Orthorhombic Ag2Cd4InGaSe8 from first principles

Ag2Cd4InGaSe8 was built from AgCd2GaSe4 (I-42m) by replacing 50% of the Ga by In in an ordered pattern.

We optimised the atoms and lattice with plane-wave HSE06 in VASP, keeping the symmetry. For comparison we relaxed it with r2SCAN (VASP) and the machine-learned potential PET-OMat-S.

Computing times, on virtual CPUs of a shared Intel Xeon server
Method | k-points | One run
HSE06 (VASP) | 2×2×2 | 6.3 min on 12 CPUs
r2SCAN (VASP) | 4×4×3 | 5.7 min on 4 CPUs
LAK (VASP) | 4×4×3 | 9.3 min on 2 CPUs
MN15-L (VASP) | 4×4×3 | 21 min on 6 CPUs
HSEsol (VASP) | 2×2×2 | 3.4 min on 12 CPUs
PET-OMat-S | n/a | under 1 s on 1 CPU
One run is the wall time to compute the 16-atom cell from scratch, at fixed geometry with those k-points, plus any analysis of its bands, orbitals and charges, which differs between methods. Semilocal runs correct the energies, forces and stresses of HSE06 (VASP) for a coarse k-mesh, and a single run's time leaves them out.

The HSE06 k-mesh is coarse, which can put its gap about 0.05 eV off.

Property | HSE06 | r2SCAN | PET-OMat-S
Band gap (eV) | 1.30 | 0.73 | n/a
Formation energy (eV/atom) | −0.660 | −0.640 | −0.528
Volume per atom (Å³) | 27.84 | 27.67 | 28.63
Bulk modulus (GPa) | n/a | n/a | 45

In HSE06 the gap is direct in this ordered cell; the conduction edge is mainly Se s and Cd s. PBEsol in the program VASP disagrees on the band gap, giving 0.19 eV. Local-orbital AM05 in the program SIESTA disagrees on the band gap, giving 0.39 eV.

At 0 K, PET-OMat-S finds no imaginary vibration at the zone centre.

The crystal is orthorhombic (Amm2). Its primitive cell in extended XYZ format, in Å:
16
Lattice="3.0626 3.0626 -5.9324 3.0626 3.0626 5.9324 6.1283 -6.1283 0" pbc="T T T"
In 3.063 3.063 0.014
Ga 6.127 -0.002 5.913
Se 4.572 1.553 -1.444
Se 7.543 -1.418 4.525
Se 1.559 1.559 1.489
Se 7.771 1.642 1.363
Se 7.682 -1.557 -1.444
Se 4.71 1.415 4.525
Se 4.566 4.566 1.489
Se 4.483 -1.646 1.363
Ag 3.063 3.063 5.896
Ag 6.127 -0.002 0.045
Cd 6.155 3.03 -2.968
Cd 6.098 -3.033 -2.968
Cd 9.158 0.027 -2.968
Cd 3.095 -0.03 -2.968